Relaxed structures: Ga2B3N5

In Ga2B3N5, one Ga atom in 6 (site 1 of 2) was replaced by Al, Zn or Sn. All runs used one cell of 30 atoms, in which the atoms and the lattice relaxed.

Al substituting for Ga (site 1 of 2) in Ga2B3N5 (Cm), 1 in 6, relaxed in r2SCAN (VASP):
30
Lattice="4.5885 -4.1636 0.037 4.5885 4.1636 0.037 -3.2896 0 6.1087" pbc="T T T"
B 4.643 -1.388 0.216
B 0.036 0 0.182
B 4.625 1.388 0.219
N 6.205 -1.388 0.497
N 1.596 -0.007 0.494
N 6.184 1.395 0.531
B 2.036 -1.388 1.263
B 6.631 0 1.295
B 2.043 1.388 1.258
N 3.694 -1.388 1.537
N 3.688 1.383 1.539
N 8.277 0.004 1.576
B 4.158 -2.771 2.365
B 4.158 -0.005 2.365
B 4.152 2.776 2.359
N 1.116 -1.388 2.513
N 5.714 0.001 2.542
N 1.125 1.387 2.505
Ga 1.665 -2.775 3.652
Ga 1.665 0 3.652
Ga 1.641 2.776 3.656
N 3.541 -2.736 3.787
N 3.541 -0.039 3.787
N 3.512 2.776 3.76
Al 3.841 -1.388 4.986
Ga -0.751 0.001 4.954
Ga 3.838 1.386 4.991
N 1.063 -2.775 5.508
N 1.063 -0.001 5.508
N 1.013 2.776 5.503

Al substituting for Ga (site 1 of 2) in Ga2B3N5 (Cm), 1 in 6, relaxed in PBEsol (VASP):
30
Lattice="4.577 -4.1487 0.0357 4.577 4.1487 0.0357 -3.2831 0 6.1034" pbc="T T T"
B 4.63 -1.383 0.216
B 0.037 -0.001 0.181
B 4.614 1.384 0.217
N 6.188 -1.383 0.506
N 1.594 -0.006 0.497
N 6.171 1.389 0.532
B 2.037 -1.383 1.26
B 6.619 0 1.291
B 2.042 1.383 1.255
N 3.682 -1.383 1.534
N 3.678 1.379 1.536
N 8.255 0.004 1.571
B 4.139 2.766 2.35
B 4.145 -2.763 2.354
B 4.145 -0.002 2.354
N 1.111 -1.383 2.507
N 5.696 0.002 2.535
N 1.119 1.381 2.499
Ga 1.656 -2.765 3.651
Ga 1.656 -0.001 3.651
Ga 1.631 2.766 3.654
N 3.531 -2.731 3.774
N 3.531 -0.035 3.774
N 3.502 2.766 3.752
Ga -0.752 0.001 4.949
Al 3.825 -1.383 4.982
Ga 3.825 1.381 4.985
N 1.062 -2.765 5.508
N 1.062 -0.001 5.508
N 1.017 2.766 5.505

Zn substituting for Ga (site 1 of 2) in Ga2B3N5 (Cm), 1 in 6, spin-polarized, relaxed in r2SCAN (VASP):
30
Lattice="4.6063 -4.1059 0.0459 4.6063 4.1059 0.0459 -3.2912 0 6.1831" pbc="T T T"
B 4.669 -1.369 0.231
B 0.057 -0.021 0.175
B 4.663 1.389 0.221
N 1.619 0.009 0.517
N 6.2 -1.369 0.591
N 6.226 1.36 0.562
B 2.058 -1.369 1.283
B 6.65 -0.021 1.335
B 2.043 1.39 1.289
N 3.703 -1.369 1.549
N 8.317 -0.011 1.601
N 3.711 1.38 1.555
B 4.17 -2.745 2.377
B 4.17 0.008 2.377
B 4.17 2.737 2.384
N 1.121 -1.369 2.535
N 1.119 1.368 2.548
N 5.725 0.001 2.594
Ga 1.666 -2.732 3.715
Ga 1.666 -0.005 3.715
Ga 1.633 2.737 3.742
N 3.525 -2.75 3.758
N 3.525 0.013 3.758
N 3.532 2.737 3.809
Ga -0.737 0.035 5.039
Zn 3.86 -1.369 5.1
Ga 3.869 1.334 5.085
N 1.086 -2.743 5.581
N 1.086 0.006 5.581
N 1.124 2.737 5.603

Zn substituting for Ga (site 1 of 2) in Ga2B3N5 (Cm), 1 in 6, spin-polarized, relaxed in PBEsol (VASP):
30
Lattice="4.5925 -4.09 0.0456 4.5925 4.09 0.0456 -3.2816 0 6.1738" pbc="T T T"
B 4.654 -1.363 0.231
B 0.055 -0.018 0.176
B 4.648 1.381 0.222
N 1.615 0.009 0.519
N 6.184 -1.363 0.591
N 6.208 1.355 0.565
B 2.057 -1.363 1.28
B 6.639 -0.019 1.331
B 2.046 1.382 1.286
N 3.691 -1.363 1.546
N 8.29 -0.01 1.597
N 3.698 1.373 1.551
B 4.155 -2.734 2.367
B 4.155 0.007 2.367
B 4.154 2.727 2.377
N 1.116 -1.363 2.529
N 1.115 1.362 2.539
N 5.707 0.001 2.585
Ga 1.661 -2.722 3.716
N 3.515 -2.74 3.749
Ga 1.661 -0.005 3.716
N 3.515 0.013 3.749
Ga 1.624 2.727 3.741
N 3.52 2.727 3.798
Ga -0.738 0.036 5.03
Zn 3.846 -1.363 5.09
Ga 3.854 1.328 5.076
N 1.084 -2.732 5.579
N 1.084 0.005 5.579
N 1.122 2.727 5.599

Sn substituting for Ga (site 1 of 2) in Ga2B3N5 (Cm), 1 in 6, relaxed in r2SCAN (VASP):
30
Lattice="4.6052 -4.2073 0.0104 4.6052 4.2073 0.0104 -3.3389 0 6.2706" pbc="T T T"
B 0.05 0.005 0.182
B 4.655 1.397 0.192
B 4.62 -1.402 0.263
N 1.607 0.006 0.496
N 6.212 1.396 0.507
N 6.166 -1.402 0.675
B 2.043 -1.402 1.28
B 6.648 0.007 1.339
B 2.043 1.395 1.328
N 3.683 -1.402 1.547
N 8.31 -0.015 1.54
N 3.705 1.417 1.529
B 4.181 -2.863 2.36
B 4.181 0.058 2.36
B 4.173 2.805 2.367
N 1.108 -1.402 2.51
N 5.727 0.033 2.59
N 1.122 1.369 2.58
N 3.535 -2.929 3.727
Ga 1.628 -2.757 3.746
Ga 1.628 -0.048 3.746
N 3.535 0.124 3.727
Ga 1.652 2.805 3.695
N 3.53 2.805 3.81
Sn 3.682 -1.402 5.062
Ga -0.785 -0.031 5.08
Ga 3.82 1.434 5.091
N 1.066 2.805 5.61
N 1.029 -2.818 5.661
N 1.029 0.013 5.661

Sn substituting for Ga (site 1 of 2) in Ga2B3N5 (Cm), 1 in 6, relaxed in PBEsol (VASP):
30
Lattice="4.5938 -4.187 0.0117 4.5938 4.187 0.0117 -3.3289 0 6.262" pbc="T T T"
B 0.052 0.004 0.183
B 4.646 1.392 0.195
B 4.612 -1.396 0.255
N 1.606 0.006 0.505
N 6.2 1.39 0.517
N 6.149 -1.396 0.686
B 2.044 -1.396 1.28
B 6.636 0.008 1.336
B 2.042 1.388 1.325
N 3.674 -1.396 1.545
N 8.289 -0.014 1.539
N 3.695 1.41 1.527
B 4.165 -2.838 2.347
B 4.165 0.046 2.347
B 4.162 2.791 2.363
N 1.108 -1.396 2.514
N 5.707 0.029 2.584
N 1.113 1.367 2.573
N 3.516 -2.909 3.716
Ga 1.614 -2.756 3.742
Ga 1.614 -0.035 3.742
N 3.516 0.117 3.716
Ga 1.651 2.791 3.693
N 3.525 2.791 3.803
Sn 3.692 -1.396 5.067
Ga -0.785 -0.027 5.076
Ga 3.809 1.422 5.088
N 1.086 2.791 5.612
N 1.034 -2.8 5.656
N 1.034 0.009 5.656
